Relaxed structures: Ni3In2S2

In Ni3In2S2, every In atom was replaced by Sc or Y. Each began in the structure of Ni3In2S2, and the atoms and the lattice relaxed within its symmetry.

Ni3In2S2 (R-3m), relaxed in LDA (SIESTA):
{"group": "R-3m", "cell": {"a": 5.259, "c": 13.29}, "sites": [["In", "3a", 0, 0, 0], ["In", "3b", 0, 0, 0.5], ["Ni", "9d", 0, 0.5, 0.5], ["S", "6c", 0, 0, 0.2808]]}

Ni3Sc2S2 (R-3m), relaxed in PBE (VASP):
{"group": "R-3m", "cell": {"a": 5.237, "c": 13.478}, "sites": [["Ni", "9d", 0, 0.5, 0.5], ["S", "6c", 0, 0, 0.2841], ["Sc", "3a", 0, 0, 0], ["Sc", "3b", 0, 0, 0.5]]}

Ni3Sc2S2 (R-3m), relaxed in r2SCAN (our DFT code):
{"group": "R-3m", "cell": {"a": 5.195, "c": 13.433}, "sites": [["Ni", "9d", 0, 0.5, 0.5], ["S", "6c", 0, 0, 0.2831], ["Sc", "3a", 0, 0, 0], ["Sc", "3b", 0, 0, 0.5]]}

Ni3Sc2S2 (R-3m), relaxed in LDA (SIESTA):
{"group": "R-3m", "cell": {"a": 5.078, "c": 13.171}, "sites": [["Ni", "9d", 0, 0.5, 0.5], ["S", "6c", 0, 0, 0.2877], ["Sc", "3a", 0, 0, 0], ["Sc", "3b", 0, 0, 0.5]]}

Ni3Y2S2 (R-3m), relaxed in PBE (VASP):
{"group": "R-3m", "cell": {"a": 5.395, "c": 14.282}, "sites": [["Ni", "9d", 0, 0.5, 0.5], ["S", "6c", 0, 0, 0.2773], ["Y", "3a", 0, 0, 0], ["Y", "3b", 0, 0, 0.5]]}

Ni3Y2S2 (R-3m), relaxed in r2SCAN (our DFT code):
{"group": "R-3m", "cell": {"a": 5.354, "c": 14.281}, "sites": [["Ni", "9d", 0, 0.5, 0.5], ["S", "6c", 0, 0, 0.2761], ["Y", "3a", 0, 0, 0], ["Y", "3b", 0, 0, 0.5]]}

Ni3Y2S2 (R-3m), relaxed in LDA (SIESTA):
{"group": "R-3m", "cell": {"a": 5.233, "c": 13.994}, "sites": [["Ni", "9d", 0, 0.5, 0.5], ["S", "6c", 0, 0, 0.2806], ["Y", "3a", 0, 0, 0], ["Y", "3b", 0, 0, 0.5]]}

Ni3Y2S2 (R-3m), held on the lattice of Ni3In2S2, relaxed in PBEsol (our DFT code):
{"group": "R-3m", "cell": {"a": 5.319, "c": 13.392}, "sites": [["Ni", "9d", 0, 0.5, 0.5], ["S", "6c", 0, 0, 0.2819], ["Y", "3a", 0, 0, 0], ["Y", "3b", 0, 0, 0.5]]}

Ni3Y2S2 (R-3m), held on the lattice of Ni3In2S2, relaxed in PBE (VASP):
{"group": "R-3m", "cell": {"a": 5.433, "c": 13.639}, "sites": [["Ni", "9d", 0, 0.5, 0.5], ["S", "6c", 0, 0, 0.2802], ["Y", "3a", 0, 0, 0], ["Y", "3b", 0, 0, 0.5]]}

Ni3Y2S2 (R-3m), held on the lattice of Ni3In2S2, relaxed in r2SCAN (our DFT code):
{"group": "R-3m", "cell": {"a": 5.374, "c": 13.495}, "sites": [["Ni", "9d", 0, 0.5, 0.5], ["S", "6c", 0, 0, 0.2801], ["Y", "3a", 0, 0, 0], ["Y", "3b", 0, 0, 0.5]]}

Ni3Y2S2 (R-3m), held on the lattice of Ni3In2S2, relaxed in LDA (SIESTA):
{"group": "R-3m", "cell": {"a": 5.259, "c": 13.29}, "sites": [["Ni", "9d", 0, 0.5, 0.5], ["S", "6c", 0, 0, 0.284], ["Y", "3a", 0, 0, 0], ["Y", "3b", 0, 0, 0.5]]}
